Computed properties of Ni4PtGe3 (Pm)

Ni4PtGe3 was derived from Ni4SiGe3 (Pm; itself made from NiGe by substitution) by replacing Si by Pt.

VASP relaxed the cell in LDA, with PBE PAW potentials (Ni, Ge_d, Pt), a 500 eV cutoff, Gaussian smearing of 0.1 eV. A copy was also relaxed with the machine-learned potential PET-OMat-S.

Computing times, on virtual CPUs of a shared server
Method | k-points | One run
LDA (VASP) | 7×11×7 | 2.5 min on 4 CPUs
LAK (VASP) | 7×11×7 | 7.8 min on 4 CPUs
PET-OMat-S | n/a | under 1 s on 1 CPU
One run is the wall time to compute the 8-atom cell from scratch, at fixed geometry with those k-points, plus any analysis of its bands, orbitals and charges, which differs between methods.

The cell's proportions changed by 39% as it relaxed. The density of states is a broadened average over interpolated bands, and can be 20% or more from the value at the Fermi level itself. The properties listed below are for a state with no moment on Ni.

The crystal is monoclinic (Pm). Its primitive cell in extended XYZ format, in Å:
8
Lattice="0.4186 5.4072 0 0 0 -3.8555 -4.8326 -0.472 0" pbc="T T T"
Pt -0.834 3.696 0
Ni -3.215 2.46 0
Ni -1.658 2.037 -1.928
Ni -3.745 -0.19 0
Ni 0.008 5.275 -1.928
Ge -4.183 1.573 -1.928
Ge -1.479 0.771 0
Ge -2.55 4.119 -1.928

Property | LDA | PET-OMat-S
Formation energy (eV/atom) | −0.298 | −0.235
Volume per atom (Å³) | 12.50 | 13.29
Bulk modulus (GPa) | n/a | 139
Density of states at E_F (states/eV per atom) | 0.50 | n/a

It has no band gap in LDA, and the states at the Fermi level are mainly Ni d.

At 0 K, PET-OMat-S finds it unstable, with imaginary vibration in a supercell of 64 atoms (down to 30i cm⁻¹).